Relaxed structures: C14H10Br2

Hydrostatic pressure was applied to C14H10Br2. The atoms and the lattice relaxed at each pressure.

C14H10Br2 (P21/c), relaxed in HSE06+D3 (VASP):
{"group": "P2_1/c", "cell": {"a": 5.688, "b": 16.703, "c": 7.184, "beta": 118.48}, "sites": [["Br", "4e", 0.3221, 0.5651, 0.6858], ["C", "4e", 0.0177, 0.6532, 0.9899], ["C", "4e", 0.0893, 0.5976, 0.1513], ["C", "4e", 0.2093, 0.7032, 0.9846], ["C", "4e", 0.3548, 0.5914, 0.3088], ["C", "4e", 0.431, 0.5338, 0.4836], ["C", "4e", 0.4527, 0.1413, 0.1976], ["C", "4e", 0.4741, 0.6968, 0.1406], ["H", "4e", 0.0613, 0.0589, 0.3449], ["H", "4e", 0.1539, 0.7469, 0.8591], ["H", "4e", 0.1894, 0.1572, 0.6311], ["H", "4e", 0.2458, 0.1363, 0.0761], ["H", "4e", 0.3758, 0.2349, 0.3654]]}

C14H10Br2 (P21/c), relaxed in rVV10 (our DFT code):
{"group": "P2_1/c", "cell": {"a": 5.531, "b": 16.635, "c": 7.089, "beta": 117.72}, "sites": [["Br", "4e", 0.3089, 0.5664, 0.69], ["C", "4e", 0.0083, 0.6543, 0.9816], ["C", "4e", 0.0799, 0.5978, 0.1449], ["C", "4e", 0.206, 0.7057, 0.9775], ["C", "4e", 0.3517, 0.5921, 0.3056], ["C", "4e", 0.4281, 0.534, 0.4818], ["C", "4e", 0.4494, 0.1435, 0.1998], ["C", "4e", 0.4772, 0.6998, 0.1366], ["H", "4e", 0.0754, 0.0583, 0.3517], ["H", "4e", 0.1504, 0.75, 0.8507], ["H", "4e", 0.2036, 0.1579, 0.6414], ["H", "4e", 0.2377, 0.1385, 0.0763], ["H", "4e", 0.3679, 0.2388, 0.3688]]}

C14H10Br2 (P21/c), relaxed in r2SCAN+D3(BJ) (our DFT code):
{"group": "P2_1/c", "cell": {"a": 5.592, "b": 16.586, "c": 7.075, "beta": 118.01}, "sites": [["Br", "4e", 0.3148, 0.5654, 0.6889], ["C", "4e", 0.0119, 0.6548, 0.9848], ["C", "4e", 0.0834, 0.5985, 0.1479], ["C", "4e", 0.2069, 0.7054, 0.9793], ["C", "4e", 0.3526, 0.5921, 0.3064], ["C", "4e", 0.429, 0.5339, 0.4825], ["C", "4e", 0.4513, 0.1425, 0.2003], ["C", "4e", 0.4752, 0.6987, 0.1365], ["H", "4e", 0.0694, 0.0596, 0.3475], ["H", "4e", 0.1516, 0.7495, 0.8527], ["H", "4e", 0.1976, 0.1589, 0.6369], ["H", "4e", 0.2419, 0.137, 0.0782], ["H", "4e", 0.3722, 0.237, 0.37]]}

C14H10Br2 (P21/c), at 0.5 GPa, relaxed in HSE06+D3 (VASP):
{"group": "P2_1/c", "cell": {"a": 5.557, "b": 16.574, "c": 7.077, "beta": 118.15}, "sites": [["Br", "4e", 0.314, 0.5648, 0.6869], ["C", "4e", 0.0097, 0.6539, 0.9838], ["C", "4e", 0.0823, 0.5976, 0.1466], ["C", "4e", 0.2048, 0.705, 0.9796], ["C", "4e", 0.3523, 0.5919, 0.3066], ["C", "4e", 0.4289, 0.5339, 0.4834], ["C", "4e", 0.4515, 0.1429, 0.1988], ["C", "4e", 0.4742, 0.699, 0.1379], ["H", "4e", 0.0712, 0.0582, 0.3502], ["H", "4e", 0.1487, 0.7492, 0.8531], ["H", "4e", 0.2011, 0.1575, 0.6389], ["H", "4e", 0.2409, 0.1382, 0.0753], ["H", "4e", 0.3729, 0.2378, 0.3677]]}

C14H10Br2 (P21/c), at 0.5 GPa, relaxed in rVV10 (our DFT code):
{"group": "P2_1/c", "cell": {"a": 5.457, "b": 16.437, "c": 7.02, "beta": 117.61}, "sites": [["Br", "4e", 0.3009, 0.567, 0.688], ["C", "4e", 0.0015, 0.1544, 0.5258], ["C", "4e", 0.0722, 0.5974, 0.1392], ["C", "4e", 0.1973, 0.707, 0.9697], ["C", "4e", 0.3474, 0.5923, 0.3013], ["C", "4e", 0.4254, 0.5341, 0.4803], ["C", "4e", 0.4524, 0.1446, 0.2049], ["C", "4e", 0.472, 0.7015, 0.1297], ["H", "4e", 0.0841, 0.057, 0.357], ["H", "4e", 0.1397, 0.7482, 0.3416], ["H", "4e", 0.216, 0.1576, 0.6496], ["H", "4e", 0.238, 0.1401, 0.0804], ["H", "4e", 0.3722, 0.2411, 0.3766]]}

C14H10Br2 (P21/c), at 0.5 GPa, relaxed in r2SCAN+D3(BJ) (our DFT code):
{"group": "P2_1/c", "cell": {"a": 5.509, "b": 16.319, "c": 7.016, "beta": 118.07}, "sites": [["Br", "4e", 0.3041, 0.5662, 0.6847], ["C", "4e", 0.0001, 0.6552, 0.9756], ["C", "4e", 0.0736, 0.5984, 0.1408], ["C", "4e", 0.1971, 0.7068, 0.9691], ["C", "4e", 0.347, 0.5923, 0.3009], ["C", "4e", 0.4255, 0.5341, 0.4803], ["C", "4e", 0.4546, 0.1436, 0.207], ["C", "4e", 0.4698, 0.7003, 0.1274], ["H", "4e", 0.0811, 0.0589, 0.3538], ["H", "4e", 0.1401, 0.7488, 0.3406], ["H", "4e", 0.2128, 0.1591, 0.647], ["H", "4e", 0.2419, 0.1383, 0.0838], ["H", "4e", 0.3758, 0.2391, 0.3803]]}

C14H10Br2 (P21/c), at 1 GPa, relaxed in HSE06+D3 (VASP):
{"group": "P2_1/c", "cell": {"a": 5.509, "b": 16.376, "c": 6.988, "beta": 118.34}, "sites": [["Br", "4e", 0.3048, 0.565, 0.6841], ["C", "4e", 0.0018, 0.1546, 0.5258], ["C", "4e", 0.0733, 0.5978, 0.1395], ["C", "4e", 0.1942, 0.7062, 0.9685], ["C", "4e", 0.3468, 0.5921, 0.3009], ["C", "4e", 0.4258, 0.5339, 0.4813], ["C", "4e", 0.4558, 0.1434, 0.2062], ["C", "4e", 0.4673, 0.6999, 0.1278], ["H", "4e", 0.0812, 0.0581, 0.3561], ["H", "4e", 0.136, 0.7491, 0.3401], ["H", "4e", 0.2155, 0.1583, 0.6492], ["H", "4e", 0.2424, 0.1386, 0.0818], ["H", "4e", 0.379, 0.2389, 0.3796]]}

C14H10Br2 (P21/c), at 1 GPa, relaxed in rVV10 (our DFT code):
{"group": "P2_1/c", "cell": {"a": 5.395, "b": 16.215, "c": 6.988, "beta": 117.29}, "sites": [["Br", "4e", 0.2943, 0.5683, 0.6852], ["C", "4e", 0.0073, 0.1549, 0.5293], ["C", "4e", 0.0676, 0.5971, 0.1361], ["C", "4e", 0.1922, 0.7086, 0.9655], ["C", "4e", 0.3448, 0.5924, 0.298], ["C", "4e", 0.4234, 0.5343, 0.4789], ["C", "4e", 0.4538, 0.1456, 0.2095], ["C", "4e", 0.4693, 0.7031, 0.1245], ["H", "4e", 0.0896, 0.0561, 0.3593], ["H", "4e", 0.1334, 0.7459, 0.3375], ["H", "4e", 0.2236, 0.158, 0.6524], ["H", "4e", 0.2377, 0.1412, 0.0853], ["H", "4e", 0.3741, 0.2434, 0.3828]]}

C14H10Br2 (P21/c), at 1 GPa, relaxed in r2SCAN+D3(BJ) (our DFT code):
{"group": "P2_1/c", "cell": {"a": 5.436, "b": 16.304, "c": 6.9, "beta": 117.98}, "sites": [["Br", "4e", 0.3011, 0.5658, 0.6877], ["C", "4e", 0.0075, 0.1561, 0.5299], ["C", "4e", 0.068, 0.5983, 0.136], ["C", "4e", 0.1909, 0.7086, 0.9652], ["C", "4e", 0.3447, 0.5925, 0.2985], ["C", "4e", 0.4243, 0.534, 0.4802], ["C", "4e", 0.4551, 0.1444, 0.2086], ["C", "4e", 0.4672, 0.7018, 0.1249], ["H", "4e", 0.088, 0.0582, 0.3595], ["H", "4e", 0.1323, 0.7461, 0.3367], ["H", "4e", 0.2231, 0.1599, 0.6537], ["H", "4e", 0.2397, 0.1391, 0.0837], ["H", "4e", 0.3772, 0.2411, 0.3827]]}

C14H10Br2 (P21/c), at 1.5 GPa, relaxed in HSE06+D3 (VASP):
{"group": "P2_1/c", "cell": {"a": 5.429, "b": 16.255, "c": 6.947, "beta": 118.46}, "sites": [["Br", "4e", 0.2989, 0.5655, 0.6824], ["C", "4e", 0.0114, 0.1545, 0.5325], ["C", "4e", 0.065, 0.5973, 0.1342], ["C", "4e", 0.187, 0.7068, 0.9623], ["C", "4e", 0.3426, 0.592, 0.2975], ["C", "4e", 0.4234, 0.5339, 0.48], ["C", "4e", 0.4575, 0.144, 0.209], ["C", "4e", 0.4642, 0.7008, 0.1235], ["H", "4e", 0.0917, 0.0573, 0.3619], ["H", "4e", 0.1275, 0.7484, 0.3326], ["H", "4e", 0.2284, 0.158, 0.6569], ["H", "4e", 0.2409, 0.1396, 0.0829], ["H", "4e", 0.3801, 0.2402, 0.3836]]}

C14H10Br2 (P21/c), at 1.5 GPa, relaxed in rVV10 (our DFT code):
{"group": "P2_1/c", "cell": {"a": 5.354, "b": 16.212, "c": 6.901, "beta": 117.69}, "sites": [["Br", "4e", 0.2909, 0.5674, 0.6862], ["C", "4e", 0.0156, 0.1551, 0.5376], ["C", "4e", 0.0608, 0.5971, 0.1299], ["C", "4e", 0.1855, 0.7089, 0.9579], ["C", "4e", 0.3414, 0.5924, 0.2949], ["C", "4e", 0.4218, 0.5341, 0.4783], ["C", "4e", 0.4554, 0.1457, 0.2118], ["C", "4e", 0.466, 0.7033, 0.1199], ["H", "4e", 0.0978, 0.056, 0.3662], ["H", "4e", 0.1256, 0.7456, 0.3278], ["H", "4e", 0.2345, 0.1581, 0.663], ["H", "4e", 0.2366, 0.1413, 0.0853], ["H", "4e", 0.376, 0.2435, 0.3876]]}

C14H10Br2 (P21/c), at 1.5 GPa, relaxed in r2SCAN+D3(BJ) (our DFT code):
{"group": "P2_1/c", "cell": {"a": 5.372, "b": 16.19, "c": 6.856, "beta": 118.15}, "sites": [["Br", "4e", 0.2955, 0.5662, 0.686], ["C", "4e", 0.0173, 0.1561, 0.5367], ["C", "4e", 0.0596, 0.5981, 0.1308], ["C", "4e", 0.1831, 0.7089, 0.9579], ["C", "4e", 0.3402, 0.5924, 0.2949], ["C", "4e", 0.4219, 0.534, 0.4788], ["C", "4e", 0.4575, 0.1447, 0.2124], ["C", "4e", 0.4633, 0.7023, 0.1191], ["H", "4e", 0.0984, 0.0578, 0.3647], ["H", "4e", 0.1231, 0.7456, 0.3279], ["H", "4e", 0.236, 0.1599, 0.6613], ["H", "4e", 0.2391, 0.1397, 0.0862], ["H", "4e", 0.3794, 0.2417, 0.3888]]}
